Relaxed structures: YPtSb

In YPtSb, every Y atom was replaced by Sc, Gd or Lu. Each began in the structure of YPtSb, and the atoms and the lattice relaxed within its symmetry.

YPtSb (F-43m), relaxed in PW91 (GPAW):
{"group": "F-43m", "cell": {"a": 6.611}, "sites": [["Pt", "4c", 0.25, 0.25, 0.25], ["Sb", "4a", 0, 0, 0], ["Y", "4b", 0, 0, 0.5]]}

GdPtSb (F-43m), spin-polarized, relaxed in PBEsol (our DFT code):
{"group": "F-43m", "cell": {"a": 6.57}, "sites": [["Gd", "4b", 0, 0, 0.5], ["Pt", "4c", 0.25, 0.25, 0.25], ["Sb", "4a", 0, 0, 0]]}

GdPtSb (F-43m), spin-polarized, relaxed in r2SCAN (our DFT code):
{"group": "F-43m", "cell": {"a": 6.629}, "sites": [["Gd", "4b", 0, 0, 0.5], ["Pt", "4c", 0.25, 0.25, 0.25], ["Sb", "4a", 0, 0, 0]]}

LuPtSb (F-43m), relaxed in PW91 (GPAW):
{"group": "F-43m", "cell": {"a": 6.54}, "sites": [["Lu", "4b", 0, 0, 0.5], ["Pt", "4c", 0.25, 0.25, 0.25], ["Sb", "4a", 0, 0, 0]]}

LuPtSb (F-43m), relaxed in optB88-vdW (CP2K):
{"group": "F-43m", "cell": {"a": 6.566}, "sites": [["Lu", "4b", 0, 0, 0.5], ["Pt", "4c", 0.25, 0.25, 0.25], ["Sb", "4a", 0, 0, 0]]}
